Relaxed structures: YAg8Al4

In YAg8Al4, one Al atom in 8 was replaced by Zn, In or Tl. All runs used one cell of 26 atoms, in which the atoms and the lattice relaxed.

Zn substituting for Al in YAg8Al4 (C2/m), 1 in 8, relaxed in PBEsol (our DFT code):
26
Lattice="-4.5839 -4.5831 -2.6461 4.5795 -4.5815 -2.6412 -4.5784 -4.5781 7.92" pbc="T T T"
Ag -1.981 -9.172 -2.653
Ag -0.003 -7.189 -2.648
Ag -1.416 -4.591 -2.648
Al -2.288 -6.88 -1.326
Zn -2.292 -2.292 -1.323
Al 2.29 -2.291 -1.321
Ag -3.159 -9.167 -0.002
Ag -4.585 -6.571 -0.012
Ag 0.005 -6.008 -0.011
Ag -2.599 -4.59 -0.007
Ag 0.009 -3.171 0
Y 0 0 0
Al -2.291 -6.871 1.316
Al -2.281 -2.286 1.27
Al -2.302 -11.457 1.363
Ag -4.592 -10.571 2.633
Ag -1.984 -9.153 2.639
Ag -4.588 -7.735 2.644
Ag 0.002 -7.172 2.645
Y -4.581 -4.581 2.637
Ag -1.423 -4.575 2.635
Al -2.295 -6.862 3.958
Al -2.289 -2.289 3.96
Ag -3.167 -9.151 5.281
Ag -4.579 -6.553 5.281
Ag -2.602 -4.57 5.286

Zn substituting for Al in YAg8Al4 (C2/m), 1 in 8, relaxed in r2SCAN (our DFT code):
26
Lattice="-4.6272 -4.6291 -2.6781 4.6139 -4.6229 -2.6657 -4.613 -4.6085 7.974" pbc="T T T"
Ag -2.006 -9.256 -2.687
Ag -0.008 -7.251 -2.683
Ag 1.425 -4.615 -2.659
Al -2.312 -6.941 -1.348
Zn -2.314 -2.315 -1.339
Al 2.307 -2.311 -1.333
Ag -3.182 -9.248 -0.014
Ag -4.626 -6.635 -0.021
Ag 0.001 -6.065 -0.028
Ag -2.62 -4.63 -0.017
Ag 0.008 -3.19 0.006
Y 0 0 0
Al -2.313 -6.93 1.315
Al -2.301 -2.305 1.278
Al -2.325 -11.555 1.352
Ag -4.634 -10.67 2.625
Ag -2.006 -9.23 2.647
Y -4.62 -4.619 2.648
Ag -1.444 -4.612 2.645
Ag -4.628 -7.795 2.658
Ag 0 -7.226 2.651
Al -2.314 -6.919 3.978
Al -2.306 -2.304 3.987
Ag -6.052 -9.245 5.289
Ag -4.618 -6.609 5.313
Ag -2.62 -4.605 5.317

Zn substituting for Al in YAg8Al4 (C2/m), 1 in 8, relaxed in HSE06 (our DFT code):
26
Lattice="-4.6568 -4.6605 -2.6883 4.6413 -4.6496 -2.6805 -4.6478 -4.6417 8.0167" pbc="T T T"
Ag -2.022 -9.315 -2.698
Ag -0.015 -7.299 -2.69
Ag 1.437 -4.644 -2.673
Al -2.332 -6.984 -1.352
Zn -2.328 -2.33 -1.344
Al 2.321 -2.325 -1.34
Ag -3.204 -9.308 -0.016
Ag -4.659 -6.678 -0.018
Ag -0.004 -6.105 -0.024
Ag -2.643 -4.663 -0.008
Ag 0.005 -3.207 0.007
Y 0 0 0
Al -2.332 -6.976 1.324
Al -2.321 -2.324 1.294
Al -2.342 -11.628 1.354
Ag -4.668 -10.745 2.641
Ag -2.02 -9.289 2.656
Ag -4.659 -7.846 2.672
Ag -0.004 -7.274 2.665
Y -4.652 -4.651 2.664
Ag -1.459 -4.644 2.663
Al -2.331 -6.967 4
Al -2.324 -2.321 4.008
Ag -6.1 -9.308 5.321
Ag -4.648 -6.653 5.337
Ag -2.641 -4.637 5.346

In substituting for Al in YAg8Al4 (C2/m), 1 in 8, relaxed in PBEsol (our DFT code):
26
Lattice="-4.6047 -4.6068 -2.6533 4.5992 -4.5891 -2.6745 -4.629 -4.6261 8.0363" pbc="T T T"
Ag -2.003 -9.221 -2.655
Ag -0.052 -7.235 -2.601
Ag 1.414 -4.538 -2.627
Al -2.323 -6.91 -1.314
In -2.302 -2.303 -1.327
Al 2.3 -2.295 -1.337
Ag -3.19 -9.206 -0.002
Ag -4.625 -6.614 0.02
Ag -0.019 -6.041 0.029
Ag 0.049 -3.196 0.042
Y 0 0 0
Ag -2.63 -4.656 0.069
Al -2.301 -11.486 1.316
Al -2.317 -6.911 1.354
Al -2.333 -2.336 1.392
Ag -2.005 -9.166 2.64
Ag -4.683 -10.626 2.666
Ag -4.616 -7.781 2.679
Ag -0.01 -7.208 2.689
Y -4.617 -4.616 2.692
Ag -1.444 -4.616 2.71
Al -2.312 -6.912 4.022
Al -2.314 -2.313 4.018
Ag -6.048 -9.284 5.336
Ag -4.583 -6.587 5.309
Ag -2.632 -4.601 5.364

In substituting for Al in YAg8Al4 (C2/m), 1 in 8, relaxed in r2SCAN (our DFT code):
26
Lattice="-4.6467 -4.6516 -2.6889 4.6333 -4.6316 -2.7007 -4.66 -4.6533 8.0938" pbc="T T T"
Ag -2.026 -9.303 -2.691
Ag -0.058 -7.298 -2.638
Ag 1.429 -4.58 -2.644
Al 2.317 -2.316 -1.35
Al -2.344 -6.97 -1.338
In -2.323 -2.326 -1.344
Ag -3.21 -9.285 -0.014
Ag -4.664 -6.674 0.01
Ag -0.021 -6.099 0.011
Y 0 0 0
Ag -2.65 -4.697 0.058
Ag 0.049 -3.216 0.053
Al -2.322 -11.584 1.302
Al -2.337 -6.968 1.352
Al -2.351 -2.352 1.402
Ag -2.023 -9.24 2.647
Ag -4.722 -10.721 2.651
Ag -4.653 -7.838 2.694
Ag -0.009 -7.262 2.695
Y -4.653 -4.652 2.702
Ag -1.463 -4.652 2.719
Al -2.329 -6.966 4.043
Al -2.33 -2.327 4.047
Ag -6.102 -9.357 5.348
Ag -4.616 -6.639 5.342
Ag -2.647 -4.633 5.395

In substituting for Al in YAg8Al4 (C2/m), 1 in 8, relaxed in HSE06 (our DFT code):
26
Lattice="-4.6725 -4.6786 -2.696 4.663 -4.6596 -2.7128 -4.6916 -4.6813 8.1268" pbc="T T T"
Ag -2.036 -9.359 -2.702
Ag 1.446 -4.61 -2.666
Ag -0.056 -7.341 -2.649
Al 2.332 -2.33 -1.356
Al -2.358 -7.016 -1.341
In -2.336 -2.339 -1.348
Ag -3.225 -9.34 -0.014
Ag -4.692 -6.712 0.01
Ag -0.021 -6.139 0.012
Ag 0.046 -3.231 0.047
Y 0 0 0
Ag -2.668 -4.725 0.059
Al -2.332 -11.651 1.308
Al -2.351 -7.01 1.359
Al -2.369 -2.369 1.41
Ag -4.747 -10.789 2.671
Ag -2.033 -9.295 2.66
Ag -4.68 -7.881 2.706
Ag -0.009 -7.307 2.708
Y -4.682 -4.68 2.715
Ag -1.476 -4.68 2.732
Al -2.343 -7.004 4.059
Al -2.346 -2.341 4.063
Ag -6.147 -9.41 5.384
Ag -4.645 -6.678 5.367
Ag -2.665 -4.661 5.42

Tl substituting for Al in YAg8Al4 (C2/m), 1 in 8, relaxed in PBEsol (our DFT code):
26
Lattice="-4.6187 -4.6204 -2.658 4.6054 -4.5967 -2.6759 -4.6393 -4.6421 8.0479" pbc="T T T"
Ag -2.011 -9.255 -2.659
Ag -0.075 -7.27 -2.582
Ag 1.401 -4.518 -2.601
Al -2.335 -6.932 -1.313
Tl -2.309 -2.31 -1.329
Al 2.303 -2.298 -1.338
Ag -3.203 -9.231 -0.001
Ag -4.644 -6.64 0.02
Ag -0.024 -6.059 0.03
Y 0 0 0
Ag -2.643 -4.69 0.085
Ag 0.073 -3.219 0.065
Al -2.307 -11.507 1.315
Al -2.326 -6.93 1.357
Al -2.346 -2.352 1.399
Ag -4.725 -10.64 2.649
Ag -2.01 -9.169 2.629
Ag -4.629 -7.8 2.684
Ag -0.009 -7.219 2.694
Y -4.629 -4.631 2.695
Ag -1.45 -4.629 2.715
Al -2.317 -6.928 4.027
Al -2.32 -2.321 4.024
Ag -6.053 -9.341 5.315
Ag -4.578 -6.589 5.296
Ag -2.641 -4.604 5.373

Tl substituting for Al in YAg8Al4 (C2/m), 1 in 8, relaxed in r2SCAN (our DFT code):
26
Lattice="-4.6633 -4.6671 -2.6968 4.6383 -4.6396 -2.7014 -4.6684 -4.669 8.1035" pbc="T T T"
Ag -2.036 -9.339 -2.697
Ag -0.084 -7.335 -2.619
Ag 1.411 -4.56 -2.611
Al 2.319 -2.32 -1.351
Al -2.359 -6.993 -1.34
Tl -2.332 -2.334 -1.348
Ag -3.224 -9.312 -0.015
Ag -4.685 -6.702 0.008
Ag -0.026 -6.117 0.01
Y 0 0 0
Ag -2.665 -4.733 0.073
Ag 0.073 -3.24 0.081
Al -2.33 -11.607 1.298
Al -2.347 -6.988 1.353
Al -2.363 -2.368 1.408
Ag -4.767 -10.736 2.624
Ag -2.028 -9.243 2.632
Ag -4.667 -7.859 2.695
Ag -0.009 -7.274 2.698
Y -4.666 -4.668 2.703
Ag -1.469 -4.664 2.721
Al -2.335 -6.983 4.045
Al -2.334 -2.334 4.052
Ag -6.105 -9.415 5.316
Ag -4.609 -6.641 5.325
Ag -2.657 -4.636 5.402

Tl substituting for Al in YAg8Al4 (C2/m), 1 in 8, relaxed in mBEEF (VASP):
26
Lattice="-4.6351 -4.6404 -2.7048 4.6262 -4.6249 -2.7167 -4.6484 -4.6429 8.1437" pbc="T T T"
Ag -2.015 -9.299 -2.703
Ag -0.072 -7.291 -2.623
Ag 1.461 -4.529 -2.624
Tl -2.318 -2.32 -1.352
Al 2.313 -2.312 -1.358
Al -2.329 -6.961 -1.338
Ag -3.155 -9.271 -0.021
Ag -4.654 -6.671 0.009
Ag -0.005 -6.131 0.015
Y 0 0 0
Ag -2.633 -4.714 0.087
Ag 0.099 -3.181 0.086
Al -2.32 -11.561 1.324
Al -2.329 -6.954 1.361
Al -2.338 -2.347 1.398
Ag -4.757 -10.727 2.636
Ag -2.024 -9.194 2.635
Ag -4.652 -7.777 2.707
Ag -0.003 -7.237 2.713
Y -4.642 -4.642 2.719
Ag -1.502 -4.637 2.744
Al -2.328 -6.947 4.06
Al -2.324 -2.321 4.072
Ag -6.118 -9.379 5.347
Ag -4.586 -6.617 5.345
Ag -2.642 -4.61 5.425

Tl substituting for Al in YAg8Al4 (C2/m), 1 in 8, relaxed in HSE06 (our DFT code):
26
Lattice="-4.6868 -4.6917 -2.6986 4.6705 -4.6676 -2.7123 -4.7025 -4.6989 8.1361" pbc="T T T"
Ag -2.044 -9.393 -2.705
Ag -0.079 -7.376 -2.629
Ag 1.433 -4.59 -2.642
Al 2.335 -2.334 -1.356
Al -2.37 -7.04 -1.338
Tl -2.343 -2.346 -1.349
Ag -3.238 -9.366 -0.012
Ag -4.711 -6.738 0.01
Ag -0.025 -6.158 0.016
Y 0 0 0
Ag -2.682 -4.759 0.075
Ag 0.07 -3.255 0.066
Al -2.337 -11.672 1.309
Al -2.359 -7.029 1.363
Al -2.382 -2.386 1.417
Ag -4.788 -10.803 2.659
Ag -2.037 -9.299 2.65
Ag -4.694 -7.901 2.709
Ag -0.007 -7.32 2.716
Y -4.695 -4.695 2.719
Ag -1.481 -4.692 2.737
Al -2.349 -7.018 4.063
Al -2.351 -2.349 4.068
Ag -6.152 -9.468 5.367
Ag -4.64 -6.682 5.354
Ag -2.675 -4.665 5.431
